Relaxed structures: AuSn4

Films of AuSn4 with (001) faces were cut to different thicknesses. Each has the bulk's composition, and bare surfaces. The in-plane lattice was held at the bulk's, and all atoms relaxed.

The (001) surface of AuSn4 (Ccce), 9.7 Å film, relaxed in PBEsol (GPAW):
15
Lattice="6.7178 -0.0004 0 -3.1922 5.7187 0 0 0 21.5827" pbc="T T F"
Sn -0.05 2.421 6.458
Sn 3.576 3.297 6.458
Au 0 0 7.72
Sn 4.303 1.263 8.519
Sn -0.777 4.455 8.519
Sn 0.758 1.763 9.739
Sn 2.767 3.955 9.739
Au -1.596 2.859 10.791
Sn 4.819 0.28 11.844
Sn -1.293 5.439 11.844
Sn 0.192 2.718 13.064
Sn 3.333 3 13.064
Au 0 0 13.863
Sn 4.683 1.313 15.125
Sn -1.158 4.405 15.125

The (001) surface of AuSn4 (Ccce), 12.9 Å film, relaxed in PBEsol (GPAW):
20
Lattice="6.7178 -0.0004 0 -3.1922 5.7187 0 0 0 24.8046" pbc="T T F"
Sn 0.245 2.419 6.641
Sn 3.28 3.3 6.641
Au 0 0 7.809
Sn 4.302 1.234 8.539
Sn -0.776 4.485 8.539
Sn 0.78 1.795 9.784
Sn 2.745 3.923 9.784
Au -1.596 2.859 10.846
Sn 4.864 0.184 11.775
Sn -1.338 5.535 11.775
Sn 0.258 2.675 13.03
Sn 3.268 3.043 13.03
Au 0 0 13.959
Sn 4.342 1.064 15.02
Sn -0.816 4.655 15.02
Sn 0.82 1.625 16.266
Sn 2.706 4.093 16.266
Au -1.596 2.859 16.996
Sn 4.876 0.44 18.163
Sn -1.351 5.278 18.163
